Relaxed structures: MgCdZn2Te4

In MgCdZn2Te4, one Zn atom in 8 (site 1 of 2) was replaced by V, Ga or Ag. All runs used one cell of 32 atoms, in which the atoms and the lattice relaxed.

V substituting for Zn (site 1 of 2) in MgCdZn2Te4 (I-4), 1 in 8, spin-polarized, relaxed in r2SCAN:
{"group": "I-4", "cell": {"a": 8.994, "c": 25.021}, "sites": [["Cd", "8g", 0.2487, 0.2495, 0.6252], ["Mg", "4e", 0, 0, 0.2486], ["Mg", "4f", 0, 0.5, 0.0008], ["Te", "8g", 0.0115, 0.7421, 0.6892], ["Te", "8g", 0.0119, 0.2399, 0.4381], ["Te", "8g", 0.0124, 0.7398, 0.1877], ["Te", "8g", 0.0135, 0.2465, 0.9372], ["V", "2a", 0, 0, 0], ["Zn", "2b", 0, 0, 0.5], ["Zn", "2c", 0, 0.5, 0.25], ["Zn", "2d", 0, 0.5, 0.75], ["Zn", "8g", 0.2473, 0.752, 0.6257]]}

V substituting for Zn (site 1 of 2) in MgCdZn2Te4 (I-4), 1 in 8, spin-polarized, relaxed in PBEsol:
{"group": "I-4", "cell": {"a": 8.92, "c": 24.806}, "sites": [["Cd", "8g", 0.2494, 0.2498, 0.625], ["Mg", "4e", 0, 0, 0.249], ["Mg", "4f", 0, 0.5, 0.0006], ["Te", "8g", 0.011, 0.7406, 0.6886], ["Te", "8g", 0.0116, 0.2392, 0.438], ["Te", "8g", 0.0122, 0.7391, 0.1875], ["Te", "8g", 0.0134, 0.2425, 0.9376], ["V", "2a", 0, 0, 0], ["Zn", "2b", 0, 0, 0.5], ["Zn", "2c", 0, 0.5, 0.25], ["Zn", "2d", 0, 0.5, 0.75], ["Zn", "8g", 0.2479, 0.7519, 0.6256]]}

Ga substituting for Zn (site 1 of 2) in MgCdZn2Te4 (I-4), 1 in 8, relaxed in r2SCAN:
{"group": "I-4", "cell": {"a": 8.991, "c": 25.19}, "sites": [["Cd", "8g", 0.2467, 0.7528, 0.3739], ["Ga", "2a", 0, 0, 0], ["Mg", "4e", 0, 0, 0.2471], ["Mg", "4f", 0, 0.5, 0.0006], ["Te", "8g", 0.0115, 0.744, 0.6903], ["Te", "8g", 0.0124, 0.2517, 0.935], ["Te", "8g", 0.0125, 0.7385, 0.1873], ["Te", "8g", 0.0125, 0.2399, 0.4382], ["Zn", "2b", 0, 0, 0.5], ["Zn", "2c", 0, 0.5, 0.25], ["Zn", "2d", 0, 0.5, 0.75], ["Zn", "8g", 0.2459, 0.7532, 0.6263]]}

Ga substituting for Zn (site 1 of 2) in MgCdZn2Te4 (I-4), 1 in 8, relaxed in PBEsol:
{"group": "I-4", "cell": {"a": 8.926, "c": 24.983}, "sites": [["Cd", "8g", 0.2466, 0.7526, 0.3739], ["Ga", "2a", 0, 0, 0], ["Mg", "4e", 0, 0, 0.247], ["Mg", "4f", 0, 0.5, 0.0007], ["Te", "8g", 0.0112, 0.743, 0.6901], ["Te", "8g", 0.0121, 0.2503, 0.9348], ["Te", "8g", 0.0123, 0.7374, 0.1871], ["Te", "8g", 0.0123, 0.2389, 0.438], ["Zn", "2b", 0, 0, 0.5], ["Zn", "2c", 0, 0.5, 0.25], ["Zn", "2d", 0, 0.5, 0.75], ["Zn", "8g", 0.2459, 0.7533, 0.6264]]}

Ag substituting for Zn (site 1 of 2) in MgCdZn2Te4 (I-4), 1 in 8, relaxed in r2SCAN:
{"group": "I-4", "cell": {"a": 8.92, "c": 25.421}, "sites": [["Ag", "2a", 0, 0, 0], ["Cd", "8g", 0.2471, 0.2485, 0.6257], ["Mg", "4e", 0, 0, 0.2469], ["Mg", "4f", 0, 0.5, 0.0001], ["Te", "8g", 0.0118, 0.7441, 0.6903], ["Te", "8g", 0.0122, 0.2484, 0.9349], ["Te", "8g", 0.0126, 0.7381, 0.1873], ["Te", "8g", 0.0128, 0.2401, 0.4381], ["Zn", "2b", 0, 0, 0.5], ["Zn", "2c", 0, 0.5, 0.25], ["Zn", "2d", 0, 0.5, 0.75], ["Zn", "8g", 0.2459, 0.7506, 0.6259]]}

Ag substituting for Zn (site 1 of 2) in MgCdZn2Te4 (I-4), 1 in 8, relaxed in PBEsol:
{"group": "I-4", "cell": {"a": 8.853, "c": 25.181}, "sites": [["Ag", "2a", 0, 0, 0], ["Cd", "8g", 0.2469, 0.2488, 0.6255], ["Mg", "4e", 0, 0, 0.2468], ["Mg", "4f", 0, 0.5, 0.5002], ["Te", "8g", 0.0116, 0.7432, 0.69], ["Te", "8g", 0.0119, 0.2457, 0.9351], ["Te", "8g", 0.0122, 0.7369, 0.1869], ["Te", "8g", 0.0124, 0.2393, 0.4379], ["Zn", "2b", 0, 0, 0.5], ["Zn", "2c", 0, 0.5, 0.25], ["Zn", "2d", 0, 0.5, 0.75], ["Zn", "8g", 0.246, 0.7504, 0.6257]]}
